Magnetic moments of Ba3CoGaO6 (R-3c)

The starting structure is that of Sr3InRhO6 (R-3c), with Rh replaced by Co, In replaced by Ga, and Sr replaced by Ba.

VASP relaxed the atoms and the lattice in PBE+U, with PBE PAW potentials (O, Co, Ga_d, Ba_sv_GW), a 520 eV cutoff, Gaussian smearing of 0.05 eV, U = 3.32 eV on Co d and 3×3×3 k-points along the computed cell's own vectors. r2SCAN was run once at that geometry, with no U, from the same starting spins. The spins are collinear and spin–orbit coupling is left out, so no moment has an orbital part. An atom's moment is the part within a sphere round it, so the atoms' moments needn't add up to the cell's.

Computing times, on virtual CPUs of a shared Intel Xeon server
Method | k-points | Work | Runs | Total CPU time
PBE+U (VASP) | 3×3×3 | 1 cell of 22 atoms, relaxed | 9 | 88 min
r2SCAN (VASP) | 3×3×3 | 1 cell of 22 atoms, fixed geometry | 1 | 21 min
A total includes any relaxation, mostly from another method's geometry, and further runs for band edges, spin states, other properties or references, whose cells and meshes can differ.

The PBE+U formation energy is against the pure elements, each relaxed by the same method but with no U on Co. It includes the fitted corrections of Wang et al. (2021) that the Materials Project uses: −0.687 eV for each O and −1.638 eV for each Co. In a test on known compounds, such values lay typically 0.05 eV per atom from measured enthalpies, and over 0.18 in one case of ten. It doesn't show whether the crystal is stable against other compounds.

The crystal is trigonal (R-3c). Its 22-atom cell in JSON:
{"lattice_angstrom": [[5.068, 2.926, 3.6467], [-5.068, 2.926, 3.6467], [0.0, -5.8521, 3.6467]], "species": ["O", "O", "O", "O", "O", "O", "O", "O", "O", "O", "O", "O", "Co", "Co", "Ga", "Ga", "Ba", "Ba", "Ba", "Ba", "Ba", "Ba"], "fractional": [[0.0218, 0.9016, 0.7256], [0.0984, 0.2744, 0.9782], [0.5984, 0.4782, 0.7744], [0.4782, 0.7744, 0.5984], [0.7744, 0.5984, 0.4782], [0.9016, 0.7256, 0.0218], [0.5218, 0.2256, 0.4016], [0.9782, 0.0984, 0.2744], [0.4016, 0.5218, 0.2256], [0.2256, 0.4016, 0.5218], [0.7256, 0.0218, 0.9016], [0.2744, 0.9782, 0.0984], [0.5, 0.5, 0.5], [0.0, 0.0, 0.0], [0.25, 0.25, 0.25], [0.75, 0.75, 0.75], [0.25, 0.6182, 0.8818], [0.6182, 0.8818, 0.25], [0.1182, 0.75, 0.3818], [0.3818, 0.1182, 0.75], [0.75, 0.3818, 0.1182], [0.8818, 0.25, 0.6182]]}

Spin moments in μB, in the same order of atoms:
PBE+U: 0.00 0.00 0.00 0.00 0.00 0.00 0.00 0.00 0.00 0.00 0.00 0.00 0.00 0.00 0.00 0.00 0.00 0.00 0.00 0.00 0.00 0.00
r2SCAN: 0.00 0.00 0.00 0.00 0.00 0.00 0.00 0.00 0.00 0.00 0.00 0.00 0.00 0.00 0.00 0.00 0.00 0.00 0.00 0.00 0.00 0.00

Net spin moment of the 22-atom cell: PBE+U gives 0.00 μB, r2SCAN gives 0.01 μB
Formation energy: PBE+U gives −2.472 eV/atom
Volume: PBE+U gives 14.75 Å³ per atom

In PBE+U the state given has no atom with a moment of 0.1 μB or more, and a gap at the computed k-points. Its spins started with sizes of 0.6 μB on Co. The crystal was first relaxed from a start with parallel spins, and one other pattern of signs was then tried at that geometry. That ended with much the same moments as the first. An order that wasn't tried may lie lower. The same was done from high starting moments on Co, which ended 54 meV per atom higher, with up to 3.0 μB on Co. The relaxation kept the symmetry of the atoms and their starting spins. Any distortions of under 0.02 Å were then averaged out.